Relaxed structures: TaPt

One point defect at a time was put into TaPt: Ta vacancy; Pt-on-Ta antisite; Ta-on-Pt antisite. The perfect cell has 32 atoms. Its lattice was held, and the atoms relaxed.

A neutral Ta vacancy in TaPt (P4/nmm), 32-atom cell, relaxed in r2SCAN:
{"group": "I4mm", "cell": {"a": 9.458, "c": 11.951}, "sites": [["Pt", "2a", 0, 0, 0.2993], ["Pt", "2a", 0, 0, 0.7994], ["Pt", "4b", 0, 0.5, 0.3096], ["Pt", "8c", 0.2489, 0.2489, 0.8069], ["Pt", "8d", 0, 0.2339, 0.9532], ["Pt", "8d", 0, 0.2464, 0.4411], ["Ta", "2a", 0, 0, 0.5519], ["Ta", "4b", 0, 0.5, 0.046], ["Ta", "8c", 0.249, 0.249, 0.55], ["Ta", "8d", 0, 0.2481, 0.1962], ["Ta", "8d", 0, 0.2525, 0.6994]]}

A neutral Ta vacancy in TaPt (P4/nmm), 32-atom cell, relaxed in PBEsol:
{"group": "I4mm", "cell": {"a": 9.429, "c": 11.83}, "sites": [["Pt", "2a", 0, 0, 0.3011], ["Pt", "2a", 0, 0, 0.799], ["Pt", "4b", 0, 0.5, 0.3103], ["Pt", "8c", 0.2495, 0.2495, 0.8076], ["Pt", "8d", 0, 0.232, 0.9521], ["Pt", "8d", 0, 0.247, 0.4408], ["Ta", "2a", 0, 0, 0.5522], ["Ta", "4b", 0, 0.5, 0.0463], ["Ta", "8c", 0.2488, 0.2488, 0.5504], ["Ta", "8d", 0, 0.248, 0.1957], ["Ta", "8d", 0, 0.2528, 0.6992]]}

A neutral Pt-on-Ta antisite in TaPt (P4/nmm), 32-atom cell, relaxed in r2SCAN:
{"group": "I4mm", "cell": {"a": 9.458, "c": 11.951}, "sites": [["Pt", "2a", 0, 0, 0.0769], ["Pt", "2a", 0, 0, 0.308], ["Pt", "2a", 0, 0, 0.8054], ["Pt", "4b", 0, 0.5, 0.3075], ["Pt", "8c", 0.2495, 0.2495, 0.3049], ["Pt", "8d", 0, 0.2475, 0.4419], ["Pt", "8d", 0, 0.2522, 0.943], ["Ta", "2a", 0, 0, 0.5494], ["Ta", "4b", 0, 0.5, 0.0499], ["Ta", "8c", 0.25, 0.25, 0.0485], ["Ta", "8d", 0, 0.2496, 0.6992], ["Ta", "8d", 0, 0.2513, 0.1989]]}

A neutral Pt-on-Ta antisite in TaPt (P4/nmm), 32-atom cell, relaxed in PBEsol:
{"group": "I4mm", "cell": {"a": 9.429, "c": 11.83}, "sites": [["Pt", "2a", 0, 0, 0.0732], ["Pt", "2a", 0, 0, 0.3075], ["Pt", "2a", 0, 0, 0.8077], ["Pt", "4b", 0, 0.5, 0.3083], ["Pt", "8c", 0.2497, 0.2497, 0.3058], ["Pt", "8d", 0, 0.2475, 0.4414], ["Pt", "8d", 0, 0.2528, 0.9423], ["Ta", "2a", 0, 0, 0.5499], ["Ta", "4b", 0, 0.5, 0.0506], ["Ta", "8c", 0.2499, 0.2499, 0.0493], ["Ta", "8d", 0, 0.2492, 0.6991], ["Ta", "8d", 0, 0.251, 0.1981]]}

A neutral Ta-on-Pt antisite in TaPt (P4/nmm), 32-atom cell, relaxed in r2SCAN:
{"group": "I4mm", "cell": {"a": 9.458, "c": 11.951}, "sites": [["Pt", "2a", 0, 0, 0.3086], ["Pt", "4b", 0, 0.5, 0.3094], ["Pt", "8c", 0.2472, 0.2472, 0.8059], ["Pt", "8d", 0, 0.2474, 0.9428], ["Pt", "8d", 0, 0.2492, 0.4429], ["Ta", "2a", 0, 0, 0.0623], ["Ta", "2a", 0, 0, 0.5541], ["Ta", "2a", 0, 0, 0.8125], ["Ta", "4b", 0, 0.5, 0.0529], ["Ta", "8c", 0.2476, 0.2476, 0.0485], ["Ta", "8d", 0, 0.2511, 0.2011], ["Ta", "8d", 0, 0.2527, 0.6933]]}

A neutral Ta-on-Pt antisite in TaPt (P4/nmm), 32-atom cell, relaxed in PBEsol:
{"group": "I4mm", "cell": {"a": 9.429, "c": 11.83}, "sites": [["Pt", "2a", 0, 0, 0.3089], ["Pt", "4b", 0, 0.5, 0.3098], ["Pt", "8c", 0.247, 0.247, 0.8064], ["Pt", "8d", 0, 0.2486, 0.9425], ["Pt", "8d", 0, 0.249, 0.4421], ["Ta", "2a", 0, 0, 0.0624], ["Ta", "2a", 0, 0, 0.5543], ["Ta", "2a", 0, 0, 0.8131], ["Ta", "4b", 0, 0.5, 0.0534], ["Ta", "8c", 0.2476, 0.2476, 0.0491], ["Ta", "8d", 0, 0.2512, 0.2006], ["Ta", "8d", 0, 0.2523, 0.6931]]}
